Crystal record: TaNbW2S2O6 (Cm)

This crystal was derived from TaNbW2O8 (Cmm2; itself made from NbO2 by substitution) by replacing 25% of the O by S in an ordered pattern.

We optimised the atoms and lattice with plane-wave r2SCAN in VASP, keeping the symmetry. For comparison we relaxed it with the machine-learned potential PET-MAD-S 1.6.

Computing times, on virtual CPUs of a shared server
Method | k-points | One run
r2SCAN (VASP) | 6×6×5 | 3.7 min on 4 CPUs
PET-MAD-S 1.6 | n/a | under 1 s on 1 CPU
One run is the wall time to compute the 12-atom cell from scratch, at fixed geometry with those k-points, plus any analysis of its bands, orbitals and charges, which differs between methods.

The density of states is a broadened average over interpolated bands, and can be 20% or more from the value at the Fermi level itself. The formation energy's elemental references include the S8 molecule.

data_TaNbW2S2O6
_symmetry_space_group_name_H-M 'Cm'
_symmetry_Int_Tables_number 8
_cell_length_a 7.788
_cell_length_b 6.653
_cell_length_c 6.102
_cell_angle_alpha 90
_cell_angle_beta 90.33
_cell_angle_gamma 90
loop_
_atom_site_label
_atom_site_fract_x
_atom_site_fract_y
_atom_site_fract_z
O1 0.4867 0.2063 0.0147
S1 0.7615 0 0.7549
O2 0.2046 0 0.754
O3 0.4973 0.1888 0.491
O4 0.8054 0 0.2434
S2 0.217 0 0.2455
Nb1 0.0039 0 0.5261
Ta1 0.5604 0 0.2384
W1 0.4743 0 0.7624
W2 0.0048 0 0.9638

At 0 K, PET-MAD-S 1.6 finds a vibration that is very soft or unstable.

Method | Formation energy (eV/atom) | Volume per atom (Å³) | Density of states within 0.4 eV of E_F (states/eV per atom)
r2SCAN | −1.886 | 13.17 | 0.35
PET-MAD-S 1.6 | n/a | 13.14 | n/a

It has no band gap in r2SCAN, and the states at the Fermi level are mainly W d.